Relaxed structures: AgCuIn4

In AgCuIn4, a fraction x of the In atoms was replaced by Al. Every composition used one cell of 12 atoms with 8 of these sites, and the atoms and the lattice relaxed.

AgCuIn4 (P4/mmm), relaxed in vdW-DF2 (VASP):
{"group": "P4/mmm", "cell": {"a": 4.835, "c": 7.081}, "sites": [["Ag", "1d", 0.5, 0.5, 0.5], ["Cu", "1a", 0, 0, 0], ["In", "4i", 0, 0.5, 0.2349]]}

AgCuIn4 (P4/mmm), relaxed in r2SCAN+SOC (our DFT code):
{"group": "P4/mmm", "cell": {"a": 4.508, "c": 6.59}, "sites": [["Ag", "1d", 0.5, 0.5, 0.5], ["Cu", "1a", 0, 0, 0], ["In", "4i", 0, 0.5, 0.2338]]}

AgCuIn4 (P4/mmm), relaxed in HISS (our DFT code):
{"group": "P4/mmm", "cell": {"a": 4.514, "c": 6.614}, "sites": [["Ag", "1d", 0.5, 0.5, 0.5], ["Cu", "1a", 0, 0, 0], ["In", "4i", 0, 0.5, 0.2333]]}

AgCuAlIn3 (I212121), relaxed in r2SCAN (our DFT code):
{"group": "I2_12_12_1", "cell": {"a": 6.245, "b": 6.249, "c": 12.928}, "sites": [["Ag", "4b", 0.25, 0.0231, 0.5], ["Al", "4c", 0, 0.25, 0.3625], ["Cu", "4a", 0.2339, 0.5, 0.25], ["In", "4c", 0, 0.25, 0.1308], ["In", "4c", 0, 0.25, 0.6378], ["In", "4c", 0, 0.25, 0.8711]]}

AgCuAlIn3 (I212121), relaxed in PBEsol (our DFT code):
{"group": "I2_12_12_1", "cell": {"a": 6.211, "b": 6.217, "c": 12.844}, "sites": [["Ag", "4b", 0.25, 0.0229, 0.5], ["Al", "4c", 0, 0.25, 0.3635], ["Cu", "4a", 0.2338, 0.5, 0.25], ["In", "4c", 0, 0.25, 0.1303], ["In", "4c", 0, 0.25, 0.6378], ["In", "4c", 0, 0.25, 0.8714]]}

AgCuAlIn3 (I212121), relaxed in vdW-DF2 (VASP):
{"group": "I2_12_12_1", "cell": {"a": 6.611, "b": 6.66, "c": 13.877}, "sites": [["Ag", "4b", 0.25, 0.0485, 0.5], ["Al", "4c", 0, 0.25, 0.3595], ["Cu", "4a", 0.2167, 0.5, 0.25], ["In", "4c", 0, 0.25, 0.1259], ["In", "4c", 0, 0.25, 0.6465], ["In", "4c", 0, 0.25, 0.878]]}

AgCuAlIn3 (I212121), relaxed in HSE06 (our DFT code):
{"group": "I2_12_12_1", "cell": {"a": 6.276, "b": 6.285, "c": 13.009}, "sites": [["Ag", "4b", 0.25, 0.0232, 0.5], ["Al", "4c", 0, 0.25, 0.3625], ["Cu", "4a", 0.2343, 0.5, 0.25], ["In", "4c", 0, 0.25, 0.1309], ["In", "4c", 0, 0.25, 0.638], ["In", "4c", 0, 0.25, 0.8713]]}

Ag2Cu2Al5In3 (Fmm2), relaxed in PBEsol (our DFT code):
{"group": "Fmm2", "cell": {"a": 8.514, "b": 8.529, "c": 12.439}, "sites": [["Ag", "8d", 0.2375, 0, 0.4954], ["Al", "4a", 0, 0, 0.1346], ["Al", "4a", 0, 0, 0.3623], ["Al", "4a", 0, 0, 0.6352], ["Al", "8b", 0.25, 0.25, 0.3669], ["Cu", "8c", 0, 0.2418, 0.2545], ["In", "4a", 0, 0, 0.8681], ["In", "8b", 0.25, 0.25, 0.1332]]}

Ag2Cu2Al5In3 (Fmm2), relaxed in vdW-DF2 (VASP):
{"group": "Fmm2", "cell": {"a": 8.917, "b": 8.919, "c": 13.273}, "sites": [["Ag", "8c", 0, 0.2292, 0.0077], ["Al", "4a", 0, 0, 0.1412], ["Al", "4a", 0, 0, 0.3594], ["Al", "4a", 0, 0, 0.8612], ["Al", "8b", 0.25, 0.25, 0.1359], ["Cu", "8d", 0.2391, 0, 0.2429], ["In", "4a", 0, 0, 0.6303], ["In", "8b", 0.25, 0.25, 0.3674]]}

Ag2Cu2Al5In3 (Fmm2), relaxed in r2SCAN+SOC (our DFT code):
{"group": "Fmm2", "cell": {"a": 8.529, "b": 8.534, "c": 12.536}, "sites": [["Ag", "8d", 0.2375, 0, 0.4953], ["Al", "4a", 0, 0, 0.136], ["Al", "4a", 0, 0, 0.3619], ["Al", "4a", 0, 0, 0.6357], ["Al", "8b", 0.25, 0.25, 0.3662], ["Cu", "8c", 0, 0.242, 0.2545], ["In", "4a", 0, 0, 0.8679], ["In", "8b", 0.25, 0.25, 0.1333]]}

Ag2Cu2Al5In3 (Fmm2), relaxed in HISS (our DFT code):
{"group": "Fmm2", "cell": {"a": 8.542, "b": 8.549, "c": 12.586}, "sites": [["Ag", "8d", 0.2371, 0, 0.4956], ["Al", "4a", 0, 0, 0.1362], ["Al", "4a", 0, 0, 0.3606], ["Al", "4a", 0, 0, 0.6369], ["Al", "8b", 0.25, 0.25, 0.3657], ["Cu", "8c", 0, 0.2425, 0.2543], ["In", "4a", 0, 0, 0.8679], ["In", "8b", 0.25, 0.25, 0.1337]]}

Ag2Cu2Al5In3 (Fmm2), relaxed in HSE06 (our DFT code):
{"group": "Fmm2", "cell": {"a": 8.583, "b": 8.596, "c": 12.577}, "sites": [["Ag", "8d", 0.2366, 0, 0.4953], ["Al", "4a", 0, 0, 0.1357], ["Al", "4a", 0, 0, 0.361], ["Al", "4a", 0, 0, 0.6362], ["Al", "8b", 0.25, 0.25, 0.3663], ["Cu", "8c", 0, 0.2421, 0.2545], ["In", "4a", 0, 0, 0.8682], ["In", "8b", 0.25, 0.25, 0.1333]]}

Ag2Cu2Al7In (Fmm2), relaxed in PBEsol (our DFT code):
{"group": "Fmm2", "cell": {"a": 8.305, "b": 8.32, "c": 12.184}, "sites": [["Ag", "8c", 0, 0.2398, 0.4966], ["Al", "4a", 0, 0, 0.3643], ["Al", "4a", 0, 0, 0.6365], ["Al", "4a", 0, 0, 0.8678], ["Al", "8b", 0.25, 0.25, 0.1352], ["Al", "8b", 0.25, 0.25, 0.3649], ["Cu", "8d", 0.2428, 0, 0.7536], ["In", "4a", 0, 0, 0.1308]]}

Ag2Cu2Al7In (Fmm2), relaxed in vdW-DF2 (VASP):
{"group": "Fmm2", "cell": {"a": 8.577, "b": 8.614, "c": 12.859}, "sites": [["Ag", "8c", 0, 0.2353, 0.4954], ["Al", "4a", 0, 0, 0.361], ["Al", "4a", 0, 0, 0.6395], ["Al", "4a", 0, 0, 0.8665], ["Al", "8b", 0.25, 0.25, 0.1394], ["Al", "8b", 0.25, 0.25, 0.3618], ["Cu", "8d", 0.2409, 0, 0.7553], ["In", "4a", 0, 0, 0.1294]]}

Ag2Cu2Al7In (Fmm2), relaxed in HSE06 (our DFT code):
{"group": "Fmm2", "cell": {"a": 8.329, "b": 8.342, "c": 12.372}, "sites": [["Ag", "8c", 0, 0.239, 0.4966], ["Al", "4a", 0, 0, 0.3629], ["Al", "4a", 0, 0, 0.6382], ["Al", "4a", 0, 0, 0.8666], ["Al", "8b", 0.25, 0.25, 0.1368], ["Al", "8b", 0.25, 0.25, 0.3636], ["Cu", "8d", 0.2431, 0, 0.7537], ["In", "4a", 0, 0, 0.1311]]}

AgCuAl4 (P4/mmm), relaxed in r2SCAN (our DFT code):
{"group": "P4/mmm", "cell": {"a": 4.105, "c": 6.08}, "sites": [["Ag", "1d", 0.5, 0.5, 0.5], ["Al", "4i", 0, 0.5, 0.2281], ["Cu", "1a", 0, 0, 0]]}

AgCuAl4 (P4/mmm), relaxed in PBEsol (our DFT code):
{"group": "P4/mmm", "cell": {"a": 4.104, "c": 6.041}, "sites": [["Ag", "1d", 0.5, 0.5, 0.5], ["Al", "4i", 0, 0.5, 0.2301], ["Cu", "1a", 0, 0, 0]]}

AgCuAl4 (P4/mmm), relaxed in vdW-DF2 (VASP):
{"group": "P4/mmm", "cell": {"a": 4.212, "c": 6.356}, "sites": [["Ag", "1d", 0.5, 0.5, 0.5], ["Al", "4i", 0, 0.5, 0.2252], ["Cu", "1a", 0, 0, 0]]}

AgCuAl4 (P4/mmm), relaxed in r2SCAN+SOC (our DFT code):
{"group": "P4/mmm", "cell": {"a": 4.105, "c": 6.077}, "sites": [["Ag", "1d", 0.5, 0.5, 0.5], ["Al", "4i", 0, 0.5, 0.2284], ["Cu", "1a", 0, 0, 0]]}

AgCuAl4 (P4/mmm), relaxed in HISS (our DFT code):
{"group": "P4/mmm", "cell": {"a": 4.105, "c": 6.108}, "sites": [["Ag", "1d", 0.5, 0.5, 0.5], ["Al", "4i", 0, 0.5, 0.2267], ["Cu", "1a", 0, 0, 0]]}

AgCuAl4 (P4/mmm), relaxed in HSE06 (our DFT code):
{"group": "P4/mmm", "cell": {"a": 4.116, "c": 6.113}, "sites": [["Ag", "1d", 0.5, 0.5, 0.5], ["Al", "4i", 0, 0.5, 0.2277], ["Cu", "1a", 0, 0, 0]]}
